Relaxed structures: BaNb7O9

The amount of Cd in BaNb7O9 was varied, by putting it in place of one Nb atom (site 3 of 3) in cells of 34 and 17 atoms. In each cell the atoms and the lattice relaxed.

BaNb7O9 (P4/mmm), relaxed in AM05 (VASP):
{"group": "P4/mmm", "cell": {"a": 4.202, "c": 12.428}, "sites": [["Ba", "1a", 0, 0, 0], ["Nb", "1d", 0.5, 0.5, 0.5], ["Nb", "2h", 0.5, 0.5, 0.168], ["Nb", "4i", 0, 0.5, 0.3287], ["O", "1c", 0.5, 0.5, 0], ["O", "2e", 0, 0.5, 0.5], ["O", "2g", 0, 0, 0.3348], ["O", "4i", 0, 0.5, 0.16]]}

BaNb7O9 (P4/mmm), relaxed in vdW-DF2 (VASP):
{"group": "P4/mmm", "cell": {"a": 4.295, "c": 12.75}, "sites": [["Ba", "1a", 0, 0, 0], ["Nb", "1d", 0.5, 0.5, 0.5], ["Nb", "2h", 0.5, 0.5, 0.1681], ["Nb", "4i", 0, 0.5, 0.3288], ["O", "1c", 0.5, 0.5, 0], ["O", "2e", 0, 0.5, 0.5], ["O", "2g", 0, 0, 0.3343], ["O", "4i", 0, 0.5, 0.1614]]}

Cd substituting for Nb (site 3 of 3) in BaNb7O9 (P4/mmm), 7.14% Cd, relaxed in r2SCAN (our DFT code):
34
Lattice="4.1639 4.2441 0 4.1639 -4.2441 0 0 4.2441 -12.5535" pbc="T T T"
O 4.164 2.122 -10.901
Nb 2.112 2.122 -10.49
Nb 6.216 2.122 -10.49
O 2.082 4.244 -10.531
O 6.246 4.244 -10.531
O 4.164 6.366 -10.54
Cd 4.164 2.122 -8.464
Nb 4.164 6.366 -8.477
Nb 2.082 4.244 -8.421
Nb 6.246 4.244 -8.421
O 4.164 -0.155 -8.265
O 4.164 4.399 -8.265
O 4.164 -2.122 -6.255
O 2.082 0 -6.268
O 6.246 0 -6.268
Nb 2.093 2.122 -6.23
Nb 6.235 2.122 -6.23
O 4.164 2.122 -6.107
O 4.164 -0.004 -4.158
O 4.164 4.248 -4.158
Nb 4.164 -2.122 -4.142
Nb 2.082 0 -4.127
Nb 6.246 0 -4.127
Nb 4.164 2.122 -4.086
Nb 2.087 2.122 -2.104
Nb 6.241 2.122 -2.104
O 4.164 -2.122 -2.03
O 2.082 0 -2.034
O 6.246 0 -2.034
O 4.164 2.122 -2.001
Ba 4.164 0.019 -0.005
O 2.172 2.122 -0.018
O 6.156 2.122 -0.018
Ba 4.164 4.225 -0.005

Cd substituting for Nb (site 3 of 3) in BaNb7O9 (P4/mmm), 7.14% Cd, relaxed in PBEsol (our DFT code):
34
Lattice="4.1372 4.2167 0 4.1372 -4.2167 0 0 4.2167 -12.4769" pbc="T T T"
O 4.137 2.108 -10.876
O 2.069 4.217 -10.467
O 6.206 4.217 -10.467
O 4.137 6.325 -10.48
Nb 2.101 2.108 -10.443
Nb 6.173 2.108 -10.443
Cd 4.137 2.108 -8.433
Nb 2.069 4.217 -8.362
Nb 6.206 4.217 -8.362
Nb 4.137 6.325 -8.428
O 4.137 -0.155 -8.19
O 4.137 4.372 -8.19
O 4.137 -2.108 -6.216
O 2.069 0 -6.227
O 6.206 0 -6.227
Nb 2.082 2.108 -6.192
Nb 6.192 2.108 -6.192
O 4.137 2.108 -6.072
Nb 4.137 -2.108 -4.121
Nb 2.069 0 -4.102
O 4.137 -0.004 -4.13
Nb 6.206 0 -4.102
Nb 4.137 2.108 -4.06
O 4.137 4.22 -4.13
Nb 2.072 2.108 -2.079
Nb 6.203 2.108 -2.079
O 4.137 -2.108 -2.015
O 2.069 0 -2.016
O 6.206 0 -2.016
O 4.137 2.108 -1.985
Ba 4.137 0.025 -0.009
O 2.169 2.108 -0.018
O 6.105 2.108 -0.018
Ba 4.137 4.192 -0.009

Cd substituting for Nb (site 3 of 3) in BaNb7O9 (P4/mmm), 7.14% Cd, relaxed in vdW-DF2 (VASP):
34
Lattice="4.2515 4.3504 0 4.2515 -4.3504 0 0 4.3504 -12.8894" pbc="T T T"
O 4.251 2.175 -11.244
Nb 2.168 2.175 -10.789
Nb 6.335 2.175 -10.789
O 2.126 4.35 -10.802
O 6.377 4.35 -10.802
O 4.251 6.526 -10.806
Cd 4.251 2.175 -8.697
Nb 4.251 6.526 -8.711
Nb 2.126 4.35 -8.641
Nb 6.377 4.35 -8.641
O 4.251 -0.182 -8.494
O 4.251 4.532 -8.494
O 4.251 -2.175 -6.414
O 2.126 0 -6.432
O 6.377 0 -6.432
Nb 2.138 2.175 -6.385
Nb 6.365 2.175 -6.385
O 4.251 2.175 -6.24
Nb 4.251 -2.175 -4.256
O 4.251 -0.005 -4.258
O 4.251 4.355 -4.258
Nb 2.126 0 -4.235
Nb 6.377 0 -4.235
Nb 4.251 2.175 -4.185
Nb 2.129 2.175 -2.151
Nb 6.374 2.175 -2.151
O 4.251 -2.175 -2.091
O 2.126 0 -2.097
O 6.377 0 -2.097
O 4.251 2.175 -2.063
Ba 4.251 0.03 -0.012
O 2.242 2.175 -0.021
O 6.261 2.175 -0.021
Ba 4.251 4.321 -0.012

Cd substituting for Nb (site 3 of 3) in BaNb7O9 (P4/mmm), 7.14% Cd, relaxed in r2SCAN+SOC (our DFT code):
34
Lattice="4.1638 4.2441 0 4.1638 -4.2441 0 0 4.2441 -12.5541" pbc="T T T"
O 4.164 2.122 -10.902
Nb 2.112 2.122 -10.491
Nb 6.216 2.122 -10.491
O 2.082 4.244 -10.532
O 6.246 4.244 -10.532
O 4.164 6.366 -10.54
Cd 4.164 2.122 -8.465
Nb 4.164 6.366 -8.477
Nb 2.082 4.244 -8.422
Nb 6.246 4.244 -8.422
O 4.164 -0.155 -8.265
O 4.164 4.399 -8.265
O 4.164 -2.122 -6.255
O 2.082 0 -6.269
O 6.246 0 -6.269
Nb 2.093 2.122 -6.23
Nb 6.234 2.122 -6.23
O 4.164 2.122 -6.108
O 4.164 -0.004 -4.158
O 4.164 4.248 -4.158
Nb 4.164 -2.122 -4.142
Nb 2.082 0 -4.127
Nb 6.246 0 -4.127
Nb 4.164 2.122 -4.086
Nb 2.087 2.122 -2.104
Nb 6.241 2.122 -2.104
O 4.164 -2.122 -2.03
O 2.082 0 -2.034
O 6.246 0 -2.034
O 4.164 2.122 -2.001
Ba 4.164 0.019 -0.004
O 2.173 2.122 -0.018
O 6.155 2.122 -0.018
Ba 4.164 4.225 -0.004

Cd substituting for Nb (site 3 of 3) in BaNb7O9 (P4/mmm), 7.14% Cd, relaxed in HSE06 (our DFT code):
34
Lattice="4.143 4.2255 0 4.143 -4.2255 0 0 4.2255 -12.5061" pbc="T T T"
Ba 4.143 4.244 -12.504
Ba 4.143 8.433 -12.504
O 4.143 2.113 -10.868
O 2.072 4.226 -10.481
O 6.215 4.226 -10.481
O 4.143 6.338 -10.484
Nb 2.098 2.113 -10.441
Nb 6.188 2.113 -10.441
Cd 4.143 2.113 -8.43
Nb 2.072 4.226 -8.385
Nb 6.215 4.226 -8.385
Nb 4.143 6.338 -8.429
O 4.143 -0.156 -8.243
O 4.143 4.381 -8.243
O 4.143 -2.113 -6.227
O 2.072 0 -6.246
O 6.215 0 -6.246
Nb 2.082 2.113 -6.219
Nb 6.204 2.113 -6.219
O 4.143 2.113 -6.081
Nb 4.143 -2.113 -4.118
Nb 2.072 0 -4.115
O 4.143 -0.005 -4.149
Nb 6.215 0 -4.115
Nb 4.143 2.113 -4.069
O 4.143 4.231 -4.149
Nb 2.078 2.113 -2.103
Nb 6.208 2.113 -2.103
O 4.143 -2.113 -2.025
O 2.072 0 -2.035
O 6.215 0 -2.035
O 4.143 2.113 -2
O 2.17 2.113 -0.016
O 6.116 2.113 -0.016

Cd substituting for Nb (site 3 of 3) in BaNb7O9 (P4/mmm), 14.3% Cd, relaxed in r2SCAN (our DFT code):
17
Lattice="4.1446 0 0 0 4.2621 0 0 0 12.6728" pbc="T T T"
O 0 2.131 1.868
O 2.072 0 2.005
Nb 2.072 2.131 2.005
Nb 2.072 0 4.135
O 0 0 4.217
Cd 0 2.131 4.183
O 2.072 0 6.341
O 0 2.131 6.501
Nb 2.072 2.131 6.485
O 0 0 8.519
Nb 2.072 0 8.51
Nb 0 2.131 8.541
Nb 2.072 2.131 10.54
O 2.072 0 10.611
O 0 2.131 10.646
Ba 0 0 12.646
O 2.072 2.131 12.639

Cd substituting for Nb (site 3 of 3) in BaNb7O9 (P4/mmm), 14.3% Cd, relaxed in PBEsol (our DFT code):
17
Lattice="4.1225 0 0 0 4.2261 0 0 0 12.6093" pbc="T T T"
O 0 2.113 1.823
O 2.061 0 2.002
Nb 2.061 2.113 1.98
Nb 2.061 0 4.139
Cd 0 2.113 4.138
O 0 0 4.206
O 2.061 0 6.314
Nb 2.061 2.113 6.439
O 0 2.113 6.476
O 0 0 8.49
Nb 2.061 0 8.463
Nb 0 2.113 8.501
Nb 2.061 2.113 10.503
O 2.061 0 10.56
O 0 2.113 10.599
Ba 0 0 12.583
O 2.061 2.113 12.573

Cd substituting for Nb (site 3 of 3) in BaNb7O9 (P4/mmm), 14.3% Cd, relaxed in AM05 (VASP):
17
Lattice="4.1521 0 0 0 4.2517 0 0 0 12.6724" pbc="T T T"
O 0 2.126 1.842
O 2.076 0 2.011
Nb 2.076 2.126 1.996
O 0 0 4.223
Nb 2.076 0 4.156
Cd 0 2.126 4.162
O 2.076 0 6.342
O 0 2.126 6.501
Nb 2.076 2.126 6.473
O 0 0 8.531
Nb 2.076 0 8.505
Nb 0 2.126 8.543
Nb 2.076 2.126 10.549
O 2.076 0 10.614
O 0 2.126 10.653
Ba 0 0 12.649
O 2.076 2.126 12.636

Cd substituting for Nb (site 3 of 3) in BaNb7O9 (P4/mmm), 14.3% Cd, relaxed in vdW-DF2 (VASP):
17
Lattice="4.2278 0 0 0 4.3694 0 0 0 13.0604" pbc="T T T"
O 0 2.185 1.846
Nb 2.114 2.185 2.036
O 2.114 0 2.079
Nb 2.114 0 4.269
Cd 0 2.185 4.286
O 0 0 4.359
O 2.114 0 6.55
O 0 2.185 6.745
Nb 2.114 2.185 6.698
O 0 0 8.798
Nb 2.114 0 8.777
Nb 0 2.185 8.815
O 2.114 0 10.927
Nb 2.114 2.185 10.877
O 0 2.185 10.967
Ba 0 0 13.027
O 2.114 2.185 13.016

Cd substituting for Nb (site 3 of 3) in BaNb7O9 (P4/mmm), 14.3% Cd, relaxed in r2SCAN+SOC (our DFT code):
17
Lattice="4.1445 0 0 0 4.2617 0 0 0 12.673" pbc="T T T"
O 0 2.131 1.867
O 2.072 0 2.005
Nb 2.072 2.131 2.005
Nb 2.072 0 4.135
O 0 0 4.218
Cd 0 2.131 4.182
O 2.072 0 6.341
O 0 2.131 6.501
Nb 2.072 2.131 6.485
O 0 0 8.519
Nb 2.072 0 8.51
Nb 0 2.131 8.541
Nb 2.072 2.131 10.54
O 2.072 0 10.611
O 0 2.131 10.647
Ba 0 0 12.646
O 2.072 2.131 12.64

Cd substituting for Nb (site 3 of 3) in BaNb7O9 (P4/mmm), 14.3% Cd, relaxed in HSE06 (our DFT code):
17
Lattice="4.1228 0 0 0 4.2479 0 0 0 12.6236" pbc="T T T"
O 0 2.124 1.873
O 2.061 0 2.001
Nb 2.061 2.124 2
Nb 2.061 0 4.105
O 0 0 4.184
Cd 0 2.124 4.185
O 2.061 0 6.315
O 0 2.124 6.481
Nb 2.061 2.124 6.468
O 0 0 8.483
Nb 2.061 0 8.478
Nb 0 2.124 8.508
Nb 2.061 2.124 10.49
O 2.061 0 10.566
O 0 2.124 10.601
Ba 0 0 12.592
O 2.061 2.124 12.596

Cd substituting for Nb (site 3 of 3) in BaNb7O9 (P4/mmm), 14.3% Cd, relaxed in HSE12s (our DFT code):
17
Lattice="4.1116 0 0 0 4.2367 0 0 0 12.5796" pbc="T T T"
O 0 2.118 1.872
O 2.056 0 1.989
Nb 2.056 2.118 1.991
Nb 2.056 0 4.083
O 0 0 4.159
Cd 0 2.118 4.178
O 2.056 0 6.292
Nb 2.056 2.118 6.448
O 0 2.118 6.457
Nb 2.056 0 8.448
O 0 0 8.455
Nb 0 2.118 8.48
O 2.056 0 10.533
Nb 2.056 2.118 10.456
O 0 2.118 10.566
Ba 0 0 12.546
O 2.056 2.118 12.553
